Relaxed structures: MgZn3O4

Films of MgZn3O4 with (100) faces were cut to different thicknesses. Each has the bulk's composition, and bare surfaces. The in-plane lattice was held at the bulk's, and all atoms relaxed.

MgZn3O4 (I4/mmm), relaxed in HSE06:
{"group": "I4/mmm", "cell": {"a": 4.254, "c": 8.529}, "sites": [["Mg", "2b", 0, 0, 0.5], ["O", "4c", 0, 0.5, 0], ["O", "4e", 0, 0, 0.2535], ["Zn", "2a", 0, 0, 0], ["Zn", "4d", 0, 0.5, 0.25]]}

MgZn3O4 (I4/mmm), relaxed in r2SCAN+D4:
{"group": "I4/mmm", "cell": {"a": 4.238, "c": 8.496}, "sites": [["Mg", "2b", 0, 0, 0.5], ["O", "4c", 0, 0.5, 0], ["O", "4e", 0, 0, 0.2534], ["Zn", "2a", 0, 0, 0], ["Zn", "4d", 0, 0.5, 0.25]]}

The (100) surface of MgZn3O4 (I4/mmm), 4.3 Å film, relaxed in HSE06:
16
Lattice="4.2546 0 0 0 8.528 0 0 0 15.1261" pbc="T T F"
O 0 0 6.458
Mg 2.127 0 6.536
Zn 0 2.135 6.547
O 2.127 2.126 6.463
O 0 4.264 6.513
Zn 0 6.393 6.547
O 2.127 6.402 6.463
Zn 2.127 4.264 6.552
Zn 0 0 8.574
O 2.127 0 8.613
Zn 2.127 2.129 8.579
Mg 0 4.264 8.59
Zn 2.127 6.399 8.579
O 0 2.138 8.663
O 2.127 4.264 8.668
O 0 6.39 8.663

The (100) surface of MgZn3O4 (I4/mmm), 4.3 Å film, relaxed in PBEsol:
16
Lattice="4.2522 0 0 0 8.5119 0 0 0 15.1261" pbc="T T F"
O 0 0 6.44
Mg 2.126 0 6.516
O 2.126 2.135 6.459
O 0 4.256 6.523
O 2.126 6.377 6.459
Zn 0 2.138 6.554
Zn 2.126 4.256 6.566
Zn 0 6.374 6.554
Zn 0 0 8.56
O 2.126 0 8.603
Zn 2.126 2.118 8.572
Mg 0 4.256 8.61
Zn 2.126 6.394 8.572
O 0 2.121 8.667
O 2.126 4.256 8.686
O 0 6.391 8.667

The (100) surface of MgZn3O4 (I4/mmm), 4.3 Å film, relaxed in r2SCAN:
16
Lattice="4.2501 0 0 0 8.517 0 0 0 15.1261" pbc="T T F"
O 0 0 6.451
Mg 2.125 0 6.519
Zn 0 2.137 6.547
O 2.125 2.129 6.464
O 0 4.258 6.524
Zn 0 6.38 6.547
O 2.125 6.388 6.464
Zn 2.125 4.258 6.556
Zn 0 0 8.57
O 2.125 0 8.603
Zn 2.125 2.121 8.579
Mg 0 4.258 8.607
Zn 2.125 6.396 8.579
O 0 2.129 8.662
O 2.125 4.258 8.675
O 0 6.388 8.662

The (100) surface of MgZn3O4 (I4/mmm), 4.3 Å film, relaxed in r2SCAN+D4:
16
Lattice="4.2381 0 0 0 8.4957 0 0 0 15.1261" pbc="T T F"
O 0 0 6.45
Mg 2.119 0 6.517
Zn 0 2.131 6.545
O 2.119 2.124 6.462
O 0 4.248 6.524
Zn 0 6.365 6.545
O 2.119 6.372 6.462
Zn 2.119 4.248 6.554
Zn 0 0 8.572
O 2.119 0 8.602
Zn 2.119 2.117 8.581
Mg 0 4.248 8.609
Zn 2.119 6.379 8.581
O 0 2.124 8.664
O 2.119 4.248 8.676
O 0 6.372 8.664

The (100) surface of MgZn3O4 (I4/mmm), 6.4 Å film, relaxed in HSE06:
24
Lattice="4.2546 0 0 0 8.528 0 0 0 17.2522" pbc="T T F"
O 0 0 6.496
Zn 0 2.137 6.523
O 2.127 2.123 6.472
O 0 4.264 6.499
Zn 2.127 4.264 6.519
Zn 0 6.391 6.523
O 2.127 6.405 6.472
Mg 2.127 0 6.563
Zn 0 0 8.626
O 2.127 0 8.626
Zn 2.127 2.146 8.626
O 0 2.167 8.626
Mg 0 4.264 8.626
O 2.127 4.264 8.626
O 0 6.361 8.626
Zn 2.127 6.382 8.626
Mg 2.127 0 10.689
Zn 0 2.137 10.729
Zn 2.127 4.264 10.733
Zn 0 6.391 10.729
O 0 0 10.756
O 2.127 2.123 10.78
O 0 4.264 10.753
O 2.127 6.405 10.78

The (100) surface of MgZn3O4 (I4/mmm), 6.4 Å film, relaxed in PBEsol:
24
Lattice="4.2522 0 0 0 8.5119 0 0 0 17.2522" pbc="T T F"
O 0 0 6.492
Zn 0 2.138 6.525
O 2.126 2.131 6.473
O 0 4.256 6.497
Zn 2.126 4.256 6.52
Zn 0 6.374 6.525
O 2.126 6.381 6.473
Mg 2.126 0 6.557
Zn 0 0 8.626
O 2.126 0 8.626
Zn 2.126 2.141 8.626
O 0 2.156 8.626
Mg 0 4.256 8.626
O 2.126 4.256 8.626
O 0 6.356 8.626
Zn 2.126 6.371 8.626
Mg 2.126 0 10.695
Zn 0 2.138 10.727
Zn 2.126 4.256 10.732
Zn 0 6.374 10.727
O 0 0 10.76
O 2.126 2.131 10.779
O 0 4.256 10.755
O 2.126 6.381 10.779

The (100) surface of MgZn3O4 (I4/mmm), 6.4 Å film, relaxed in r2SCAN:
24
Lattice="4.2501 0 0 0 8.517 0 0 0 17.2522" pbc="T T F"
O 0 0 6.497
Zn 0 2.137 6.524
O 2.125 2.125 6.475
O 0 4.258 6.502
Zn 2.125 4.258 6.518
Zn 0 6.38 6.524
O 2.125 6.392 6.475
Mg 2.125 0 6.556
Zn 0 0 8.626
O 2.125 0 8.626
Zn 2.125 2.142 8.626
O 0 2.163 8.626
Mg 0 4.258 8.626
O 2.125 4.258 8.626
O 0 6.354 8.626
Zn 2.125 6.375 8.626
Mg 2.125 0 10.696
Zn 0 2.137 10.728
Zn 2.125 4.258 10.734
Zn 0 6.38 10.728
O 0 0 10.755
O 2.125 2.125 10.777
O 0 4.258 10.75
O 2.125 6.392 10.777

The (100) surface of MgZn3O4 (I4/mmm), 6.4 Å film, relaxed in r2SCAN+D4:
24
Lattice="4.2381 0 0 0 8.4957 0 0 0 17.2522" pbc="T T F"
O 0 0 6.497
Zn 0 2.131 6.524
O 2.119 2.119 6.474
O 0 4.248 6.504
Zn 2.119 4.248 6.518
Zn 0 6.364 6.524
O 2.119 6.376 6.474
Mg 2.119 0 6.556
Zn 0 0 8.626
O 2.119 0 8.626
Zn 2.119 2.137 8.626
O 0 2.157 8.626
Mg 0 4.248 8.626
O 2.119 4.248 8.626
O 0 6.339 8.626
Zn 2.119 6.359 8.626
Mg 2.119 0 10.697
Zn 0 2.131 10.728
O 0 4.248 10.748
Zn 2.119 4.248 10.734
Zn 0 6.364 10.728
O 0 0 10.755
O 2.119 2.119 10.778
O 2.119 6.376 10.778

The (100) surface of MgZn3O4 (I4/mmm), 8.5 Å film, relaxed in HSE06:
32
Lattice="4.2546 0 0 0 8.528 0 0 0 19.3783" pbc="T T F"
O 0 0 6.485
Zn 0 2.142 6.527
O 2.127 2.126 6.467
O 0 4.264 6.51
Zn 2.127 4.264 6.53
Zn 0 6.386 6.527
O 2.127 6.402 6.467
Mg 2.127 0 6.557
Zn 0 0 8.606
O 2.127 0 8.624
Zn 2.127 2.142 8.609
O 0 2.165 8.633
Mg 0 4.264 8.641
O 2.127 4.264 8.647
O 0 6.363 8.633
Zn 2.127 6.386 8.609
O 0 0 10.732
Mg 2.127 0 10.737
O 2.127 2.099 10.746
O 2.127 6.429 10.746
Zn 0 2.122 10.769
O 0 4.264 10.754
Zn 2.127 4.264 10.772
Zn 0 6.406 10.769
Zn 0 0 12.849
Mg 0 4.264 12.821
O 2.127 0 12.868
O 0 2.138 12.912
Zn 2.127 2.122 12.851
O 2.127 4.264 12.893
O 0 6.39 12.912
Zn 2.127 6.406 12.851

The (100) surface of MgZn3O4 (I4/mmm), 8.5 Å film, relaxed in PBEsol:
32
Lattice="4.2522 0 0 0 8.5119 0 0 0 19.3783" pbc="T T F"
O 0 0 6.478
Mg 2.126 0 6.548
Zn 0 2.144 6.534
O 2.126 2.135 6.468
O 0 4.256 6.514
Zn 2.126 4.256 6.536
Zn 0 6.368 6.534
O 2.126 6.377 6.468
Zn 0 0 8.599
O 2.126 0 8.62
Zn 2.126 2.138 8.606
O 0 2.153 8.636
Mg 0 4.256 8.649
O 0 6.359 8.636
Zn 2.126 6.374 8.606
O 2.126 4.256 8.654
O 0 0 10.724
Mg 2.126 0 10.729
O 2.126 2.103 10.742
O 2.126 6.409 10.742
Zn 0 2.118 10.772
O 0 4.256 10.759
Zn 2.126 4.256 10.779
Zn 0 6.394 10.772
Zn 0 0 12.843
Zn 2.126 2.112 12.844
Mg 0 4.256 12.831
Zn 2.126 6.4 12.844
O 2.126 0 12.864
O 0 2.121 12.91
O 2.126 4.256 12.901
O 0 6.391 12.91

The (100) surface of MgZn3O4 (I4/mmm), 8.5 Å film, relaxed in r2SCAN:
32
Lattice="4.2501 0 0 0 8.517 0 0 0 19.3783" pbc="T T F"
O 0 0 6.485
Mg 2.125 0 6.548
Zn 0 2.142 6.529
O 2.125 2.129 6.47
O 0 4.258 6.516
Zn 2.125 4.258 6.531
Zn 0 6.374 6.529
O 2.125 6.388 6.47
Zn 0 0 8.604
O 2.125 0 8.621
Zn 2.125 2.139 8.61
O 0 2.161 8.634
Mg 0 4.258 8.646
O 0 6.356 8.634
Zn 2.125 6.378 8.61
O 2.125 4.258 8.65
O 0 0 10.728
Mg 2.125 0 10.732
O 2.125 2.098 10.745
O 2.125 6.419 10.745
Zn 0 2.12 10.769
O 0 4.258 10.758
Zn 2.125 4.258 10.774
Zn 0 6.397 10.769
Zn 0 0 12.848
Zn 2.125 2.116 12.849
Mg 0 4.258 12.831
Zn 2.125 6.401 12.849
O 2.125 0 12.862
O 0 2.13 12.908
O 2.125 4.258 12.893
O 0 6.387 12.908

The (100) surface of MgZn3O4 (I4/mmm), 8.5 Å film, relaxed in r2SCAN+D4:
32
Lattice="4.2381 0 0 0 8.4957 0 0 0 19.3783" pbc="T T F"
O 0 0 6.488
Mg 2.119 0 6.55
Zn 0 2.136 6.532
O 2.119 2.123 6.473
O 0 4.248 6.521
Zn 2.119 4.248 6.534
Zn 0 6.359 6.532
O 2.119 6.373 6.473
Zn 0 0 8.607
O 2.119 0 8.623
Zn 2.119 2.133 8.612
O 0 2.156 8.635
Mg 0 4.248 8.648
O 0 6.34 8.635
Zn 2.119 6.363 8.612
O 2.119 4.248 8.652
O 0 0 10.726
Mg 2.119 0 10.73
O 2.119 2.092 10.743
O 2.119 6.404 10.743
Zn 0 2.115 10.766
O 0 4.248 10.756
Zn 2.119 4.248 10.771
Zn 0 6.381 10.766
Zn 0 0 12.844
Zn 2.119 2.111 12.846
Mg 0 4.248 12.829
Zn 2.119 6.384 12.846
O 2.119 0 12.857
O 0 2.125 12.906
O 2.119 4.248 12.89
O 0 6.371 12.906

The (100) surface of MgZn3O4 (I4/mmm), 10.6 Å film, relaxed in HSE06:
40
Lattice="4.2546 0 0 0 8.528 0 0 0 21.5044" pbc="T T F"
O 0 0 6.489
Zn 0 2.14 6.524
O 2.127 2.124 6.467
O 0 4.264 6.506
Zn 2.127 4.264 6.526
Zn 0 6.388 6.524
O 2.127 6.404 6.467
Mg 2.127 0 6.56
Zn 0 0 8.613
O 2.127 0 8.63
Zn 2.127 2.138 8.612
O 0 2.163 8.628
Mg 0 4.264 8.636
O 2.127 4.264 8.638
O 0 6.365 8.628
Zn 2.127 6.39 8.612
O 0 0 10.752
Mg 2.127 0 10.752
Zn 0 2.127 10.752
O 2.127 2.1 10.752
O 0 4.264 10.752
Zn 2.127 4.264 10.752
Zn 0 6.401 10.752
O 2.127 6.428 10.752
Zn 0 0 12.891
O 2.127 0 12.874
Zn 2.127 2.138 12.893
O 0 2.163 12.876
Mg 0 4.264 12.869
O 2.127 4.264 12.866
O 0 6.365 12.876
Zn 2.127 6.39 12.893
Mg 2.127 0 14.944
O 0 0 15.016
Zn 0 2.14 14.981
O 2.127 2.124 15.038
O 0 4.264 14.998
Zn 2.127 4.264 14.978
Zn 0 6.388 14.981
O 2.127 6.404 15.038

The (100) surface of MgZn3O4 (I4/mmm), 10.6 Å film, relaxed in PBEsol:
40
Lattice="4.2522 0 0 0 8.5119 0 0 0 21.5044" pbc="T T F"
O 0 0 6.484
Zn 0 2.141 6.53
O 2.126 2.133 6.47
O 0 4.256 6.509
Zn 2.126 4.256 6.53
Zn 0 6.371 6.53
O 2.126 6.379 6.47
Mg 2.126 0 6.554
Zn 0 0 8.61
O 2.126 0 8.63
Zn 2.126 2.133 8.611
O 0 2.151 8.63
Mg 0 4.256 8.641
O 2.126 4.256 8.643
O 0 6.361 8.63
Zn 2.126 6.379 8.611
O 0 0 10.752
Mg 2.126 0 10.752
Zn 0 2.121 10.752
O 2.126 2.104 10.752
O 0 4.256 10.752
Zn 2.126 4.256 10.752
Zn 0 6.391 10.752
O 2.126 6.408 10.752
Zn 0 0 12.894
O 2.126 0 12.874
Zn 2.126 2.133 12.893
O 0 2.151 12.874
Mg 0 4.256 12.863
O 2.126 4.256 12.861
O 0 6.361 12.874
Zn 2.126 6.379 12.893
O 0 0 15.021
Mg 2.126 0 14.951
Zn 0 2.141 14.974
O 2.126 2.133 15.035
O 0 4.256 14.996
Zn 2.126 4.256 14.974
Zn 0 6.371 14.974
O 2.126 6.379 15.035

The (100) surface of MgZn3O4 (I4/mmm), 10.6 Å film, relaxed in r2SCAN:
40
Lattice="4.2501 0 0 0 8.517 0 0 0 21.5044" pbc="T T F"
O 0 0 6.49
Zn 0 2.14 6.527
O 2.125 2.127 6.471
O 0 4.258 6.512
Zn 2.125 4.258 6.527
Zn 0 6.377 6.527
O 2.125 6.39 6.471
Mg 2.125 0 6.553
Zn 0 0 8.614
O 2.125 0 8.629
Zn 2.125 2.135 8.614
O 0 2.158 8.63
Mg 0 4.258 8.64
O 2.125 4.258 8.642
O 0 6.359 8.63
Zn 2.125 6.382 8.614
O 0 0 10.752
Mg 2.125 0 10.752
Zn 0 2.123 10.752
O 2.125 2.098 10.752
O 0 4.258 10.752
Zn 2.125 4.258 10.752
Zn 0 6.394 10.752
O 2.125 6.418 10.752
Zn 0 0 12.891
O 2.125 0 12.875
Zn 2.125 2.135 12.891
O 0 2.158 12.875
Mg 0 4.258 12.864
O 2.125 4.258 12.863
O 0 6.359 12.875
Zn 2.125 6.382 12.891
O 0 0 15.015
Mg 2.125 0 14.952
Zn 0 2.14 14.978
O 2.125 2.127 15.033
O 0 4.258 14.992
Zn 2.125 4.258 14.977
Zn 0 6.377 14.978
O 2.125 6.39 15.033

The (100) surface of MgZn3O4 (I4/mmm), 10.6 Å film, relaxed in r2SCAN+D4:
40
Lattice="4.2381 0 0 0 8.4957 0 0 0 21.5044" pbc="T T F"
O 0 0 6.496
Zn 0 2.134 6.533
O 2.119 2.121 6.477
O 0 4.248 6.52
Zn 2.119 4.248 6.533
Zn 0 6.361 6.533
O 2.119 6.375 6.477
Mg 2.119 0 6.558
Zn 0 0 8.619
O 2.119 0 8.634
Zn 2.119 2.129 8.619
O 0 2.154 8.634
Mg 0 4.248 8.645
O 2.119 4.248 8.647
O 0 6.342 8.634
Zn 2.119 6.366 8.619
O 0 0 10.752
Mg 2.119 0 10.752
Zn 0 2.118 10.752
O 2.119 2.092 10.752
O 0 4.248 10.752
Zn 2.119 4.248 10.752
Zn 0 6.378 10.752
O 2.119 6.404 10.752
Zn 0 0 12.885
O 2.119 0 12.87
Zn 2.119 2.129 12.885
O 0 2.154 12.87
Mg 0 4.248 12.859
O 2.119 4.248 12.858
O 0 6.342 12.87
Zn 2.119 6.366 12.885
Mg 2.119 0 14.947
O 0 0 15.008
Zn 0 2.134 14.972
O 2.119 2.121 15.028
O 0 4.248 14.984
Zn 2.119 4.248 14.971
Zn 0 6.361 14.972
O 2.119 6.375 15.028
